Orthorhombic Ru4Al3Ge from first principles

The starting structure is a calculated one from the Alexandria database (agm005979409).

Method
r2SCAN: meta-GGA DFT (our DFT code), gave the structure
HSE06: hybrid DFT (our DFT code), relaxed for itself
PBEsol: plane-wave DFT (our DFT code), relaxed for itself

Computing times, on virtual CPUs of a shared AMD EPYC server
Method | k-points | One run
r2SCAN (our DFT code) | 11×8×4 | 59 s on 1 CPU
PBEsol (our DFT code) | 11×8×4 | 43 s on 1 CPU
SCAN+rVV10 (VASP) | 11×8×4 | not given
LAK (VASP) | 11×8×4 | not given
HSE06 (our DFT code) | 9×7×3 | 54 s on 2 CPUs
HISS+SOC (our DFT code) | 9×7×3 | 2.5 min on 8 CPUs
One run is the wall time to compute the 8-atom cell from scratch, at fixed geometry with those k-points, plus any analysis of its bands, orbitals and charges, which differs between methods.

The resistivity is only the part that phonons cause in a perfect, ordered crystal, by the Boltzmann equation with harmonic phonons and no thermal expansion. In tests, half of 74 compounds measured 1.1 to 2 times r2SCAN's value, or 1.2 to 2.1 times PBEsol's, in part from their defects. A quarter measured more, carbides often several times as much, and a few about a third less than was computed. The mean over directions is the inverse of the mean conductivity, and is near a polycrystal's value. HSE06 tends to make a metal's bands too wide and its moments too large, so a GGA is often nearer to measurement.

Structure
The crystal is orthorhombic (Pmmm). Its primitive cell in extended XYZ format, in Å:
8
Lattice="2.9928 0 0 0 4.2145 0 0 0 8.4263" pbc="T T T"
Al 1.496 2.107 0
Al 1.496 0 2.055
Al 1.496 0 6.371
Ge 1.496 2.107 4.213
Ru 0 0 0
Ru 0 0 4.213
Ru 0 2.107 2.162
Ru 0 2.107 6.264

Properties
Property | Method and value
Formation energy (eV/atom) | r2SCAN gives −0.628, HSE06 gives −0.773, PBEsol gives −0.579
Volume per atom (Å³) | r2SCAN gives 13.29, HSE06 gives 13.13, PBEsol gives 13.20
Resistivity from phonons at 300 K (mean over directions), in μΩ cm | r2SCAN gives 8.19, PBEsol gives 8.08
Bulk modulus (GPa) | HSE06 gives 234, PBEsol gives 227

It has no band gap in r2SCAN, and the states at the Fermi level are mainly Ru d. It has none in HSE06 or HISS+SOC either.

Stability
At 0 K, r2SCAN finds no imaginary vibration in a supercell of 192 atoms.